Relaxed structures: MgZr4Cu

In MgZr4Cu, a fraction x of the Mg atoms was replaced by In. Every composition used one cell of 12 atoms with 2 of these sites, and the atoms and the lattice relaxed.

MgZr4Cu (P4/mmm), relaxed in r2SCAN-L (VASP):
{"group": "P4/mmm", "cell": {"a": 3.17, "c": 12.663}, "sites": [["Cu", "1d", 0.5, 0.5, 0.5], ["Mg", "1a", 0, 0, 0], ["Zr", "2g", 0, 0, 0.3616], ["Zr", "2h", 0.5, 0.5, 0.1871]]}

MgZr4Cu (P4/mmm), relaxed in HSE06 (our DFT code):
{"group": "P4/mmm", "cell": {"a": 3.147, "c": 13.095}, "sites": [["Cu", "1d", 0.5, 0.5, 0.5], ["Mg", "1a", 0, 0, 0], ["Zr", "2g", 0, 0, 0.3619], ["Zr", "2h", 0.5, 0.5, 0.1958]]}

MgZr4Cu (P4/mmm), relaxed in HISS (our DFT code):
{"group": "P4/mmm", "cell": {"a": 3.155, "c": 13.15}, "sites": [["Cu", "1d", 0.5, 0.5, 0.5], ["Mg", "1a", 0, 0, 0], ["Zr", "2g", 0, 0, 0.3614], ["Zr", "2h", 0.5, 0.5, 0.1969]]}

MgInZr8Cu2 (I4/mmm), relaxed in PBEsol (our DFT code):
{"group": "I4/mmm", "cell": {"a": 4.405, "c": 25.054}, "sites": [["Cu", "4d", 0, 0.5, 0.25], ["In", "2a", 0, 0, 0], ["Mg", "2b", 0, 0, 0.5], ["Zr", "4e", 0, 0, 0.1807], ["Zr", "4e", 0, 0, 0.3194], ["Zr", "8g", 0, 0.5, 0.0915]]}

MgInZr8Cu2 (I4/mmm), relaxed in LDA (VASP):
{"group": "I4/mmm", "cell": {"a": 4.352, "c": 24.935}, "sites": [["Cu", "4d", 0, 0.5, 0.25], ["In", "2a", 0, 0, 0], ["Mg", "2b", 0, 0, 0.5], ["Zr", "4e", 0, 0, 0.1808], ["Zr", "4e", 0, 0, 0.3194], ["Zr", "8g", 0, 0.5, 0.0911]]}

MgInZr8Cu2 (I4/mmm), relaxed in r2SCAN-L (VASP):
{"group": "I4/mmm", "cell": {"a": 4.49, "c": 25.045}, "sites": [["Cu", "4d", 0, 0.5, 0.25], ["In", "2a", 0, 0, 0], ["Mg", "2b", 0, 0, 0.5], ["Zr", "4e", 0, 0, 0.1801], ["Zr", "4e", 0, 0, 0.32], ["Zr", "8g", 0, 0.5, 0.0911]]}

MgInZr8Cu2 (I4/mmm), relaxed in r2SCAN+SOC (our DFT code):
{"group": "I4/mmm", "cell": {"a": 4.489, "c": 25.022}, "sites": [["Cu", "4d", 0, 0.5, 0.25], ["In", "2a", 0, 0, 0], ["Mg", "2b", 0, 0, 0.5], ["Zr", "4e", 0, 0, 0.1805], ["Zr", "4e", 0, 0, 0.3196], ["Zr", "8g", 0, 0.5, 0.0916]]}

MgInZr8Cu2 (I4/mmm), relaxed in HSE06 (our DFT code):
{"group": "I4/mmm", "cell": {"a": 4.522, "c": 24.806}, "sites": [["Cu", "4d", 0, 0.5, 0.25], ["In", "2a", 0, 0, 0], ["Mg", "2b", 0, 0, 0.5], ["Zr", "4e", 0, 0, 0.1782], ["Zr", "4e", 0, 0, 0.3215], ["Zr", "8g", 0, 0.5, 0.0912]]}

MgInZr8Cu2 (I4/mmm), relaxed in HISS (our DFT code):
{"group": "I4/mmm", "cell": {"a": 4.564, "c": 24.477}, "sites": [["Cu", "4d", 0, 0.5, 0.25], ["In", "2a", 0, 0, 0], ["Mg", "2b", 0, 0, 0.5], ["Zr", "4e", 0, 0, 0.1772], ["Zr", "4e", 0, 0, 0.3226], ["Zr", "8g", 0, 0.5, 0.0903]]}

InZr4Cu (P4/mmm), relaxed in r2SCAN (our DFT code):
{"group": "P4/mmm", "cell": {"a": 3.182, "c": 12.47}, "sites": [["Cu", "1d", 0.5, 0.5, 0.5], ["In", "1a", 0, 0, 0], ["Zr", "2g", 0, 0, 0.3605], ["Zr", "2h", 0.5, 0.5, 0.1813]]}

InZr4Cu (P4/mmm), relaxed in PBEsol (our DFT code):
{"group": "P4/mmm", "cell": {"a": 3.128, "c": 12.437}, "sites": [["Cu", "1d", 0.5, 0.5, 0.5], ["In", "1a", 0, 0, 0], ["Zr", "2g", 0, 0, 0.3609], ["Zr", "2h", 0.5, 0.5, 0.1805]]}

InZr4Cu (P4/mmm), relaxed in HSE06 (our DFT code):
{"group": "P4/mmm", "cell": {"a": 3.173, "c": 12.628}, "sites": [["Cu", "1d", 0.5, 0.5, 0.5], ["In", "1a", 0, 0, 0], ["Zr", "2g", 0, 0, 0.3581], ["Zr", "2h", 0.5, 0.5, 0.1842]]}
